Relaxed structures: W4SSe7

A uniaxial stress strained W4SSe7 along [11-20]. Positive strain is tensile. The atoms and the rest of the lattice relaxed, so that the only stress is the imposed one.

W4SSe7 (P3m1), -1% uniaxial strain along [11-20], relaxed in PBE+D3(BJ) (VASP):
{"group": "Cm", "cell": {"a": 5.663, "b": 3.231, "c": 25.458, "beta": 90.0}, "sites": [["S", "2a", 0.1657, 0.5, 0.6892], ["Se", "2a", 0.1658, 0.5, 0.0577], ["Se", "2a", 0.1658, 0.5, 0.5621], ["Se", "2a", 0.1658, 0.5, 0.1911], ["Se", "2a", 0.3342, 0, 0.8057], ["Se", "2a", 0.3342, 0, 0.939], ["Se", "2a", 0.3343, 0, 0.3097], ["Se", "2a", 0.3343, 0, 0.4431], ["W", "2a", 0.1667, 0.5, 0.8724], ["W", "2a", 0.1668, 0.5, 0.3764], ["W", "2a", 0.3332, 0, 0.6292], ["W", "2a", 0.3333, 0, 0.1244]]}

W4SSe7 (P3m1), -2% uniaxial strain along [11-20], relaxed in PBE+D3(BJ) (VASP):
{"group": "Cm", "cell": {"a": 5.672, "b": 3.199, "c": 25.497, "beta": 90.0}, "sites": [["S", "2a", 0.1647, 0.5, 0.6893], ["Se", "2a", 0.1647, 0.5, 0.0576], ["Se", "2a", 0.1648, 0.5, 0.1912], ["Se", "2a", 0.1648, 0.5, 0.562], ["Se", "2a", 0.3352, 0, 0.8055], ["Se", "2a", 0.3352, 0, 0.9391], ["Se", "2a", 0.3353, 0, 0.3096], ["Se", "2a", 0.3354, 0, 0.4432], ["W", "2a", 0.1669, 0.5, 0.8724], ["W", "2a", 0.167, 0.5, 0.3765], ["W", "2a", 0.3329, 0, 0.6292], ["W", "2a", 0.3331, 0, 0.1244]]}

W4SSe7 (P3m1), -3% uniaxial strain along [11-20], relaxed in PBE+D3(BJ) (VASP):
{"group": "Cm", "cell": {"a": 5.681, "b": 3.166, "c": 25.536, "beta": 90.0}, "sites": [["S", "2a", 0.1635, 0.5, 0.3106], ["Se", "2a", 0.1637, 0.5, 0.4381], ["Se", "2a", 0.1638, 0.5, 0.8087], ["Se", "2a", 0.1638, 0.5, 0.9425], ["Se", "2a", 0.3362, 0, 0.0608], ["Se", "2a", 0.3362, 0, 0.1946], ["Se", "2a", 0.3365, 0, 0.5567], ["Se", "2a", 0.3365, 0, 0.6905], ["W", "2a", 0.1671, 0.5, 0.1277], ["W", "2a", 0.1674, 0.5, 0.6235], ["W", "2a", 0.3325, 0, 0.3708], ["W", "2a", 0.3329, 0, 0.8756]]}

W4SSe7 (P3m1), -3% uniaxial strain along [11-20], other dimensions held, relaxed in PBE+D3(BJ) (VASP):
{"group": "Cm", "cell": {"a": 5.653, "b": 3.166, "c": 25.418, "beta": 90.0}, "sites": [["S", "2a", 0.1639, 0.5, 0.6898], ["Se", "2a", 0.1641, 0.5, 0.5616], ["Se", "2a", 0.1642, 0.5, 0.1917], ["Se", "2a", 0.1642, 0.5, 0.0571], ["Se", "2a", 0.3358, 0, 0.805], ["Se", "2a", 0.3358, 0, 0.9396], ["Se", "2a", 0.336, 0, 0.3092], ["Se", "2a", 0.336, 0, 0.4438], ["W", "2a", 0.167, 0.5, 0.8723], ["W", "2a", 0.1672, 0.5, 0.3765], ["W", "2a", 0.3326, 0, 0.6292], ["W", "2a", 0.333, 0, 0.1244]]}
